Relaxed structures: SrFeCO2

The amount of N in SrFeCO2 was varied, by putting it in place of one C atom in cells of 30 and 20 atoms. In each cell the atoms and the lattice relaxed.

SrFeCO2 (P4/mmm), spin-polarized, relaxed in PBEsol (Quantum ESPRESSO):
{"group": "P4/mmm", "cell": {"a": 3.975, "c": 3.603}, "sites": [["C", "1c", 0.5, 0.5, 0], ["Fe", "1d", 0.5, 0.5, 0.5], ["O", "2e", 0, 0.5, 0.5], ["Sr", "1a", 0, 0, 0]]}

N substituting for C in SrFeCO2 (P4/mmm), 16.7% N, spin-polarized, relaxed in PBEsol (Quantum ESPRESSO):
{"group": "I4/mmm", "cell": {"a": 5.61, "c": 21.576}, "sites": [["C", "2b", 0, 0, 0.5], ["C", "4e", 0, 0, 0.1651], ["C", "4e", 0, 0, 0.3333], ["Fe", "4e", 0, 0, 0.0828], ["Fe", "4e", 0, 0, 0.2488], ["Fe", "4e", 0, 0, 0.4157], ["N", "2a", 0, 0, 0], ["O", "8f", 0.25, 0.25, 0.25], ["O", "16m", 0.2491, 0.2491, 0.4159], ["Sr", "4c", 0, 0.5, 0], ["Sr", "8g", 0, 0.5, 0.1665]]}

N substituting for C in SrFeCO2 (P4/mmm), 25% N, spin-polarized, relaxed in PBEsol (Quantum ESPRESSO):
{"group": "I4/mmm", "cell": {"a": 7.897, "c": 7.208}, "sites": [["C", "2a", 0, 0, 0], ["C", "4c", 0, 0.5, 0], ["Fe", "4d", 0, 0.5, 0.25], ["Fe", "4e", 0, 0, 0.2466], ["N", "2b", 0, 0, 0.5], ["O", "16n", 0, 0.2507, 0.2429], ["Sr", "8h", 0.2431, 0.2431, 0.5]]}
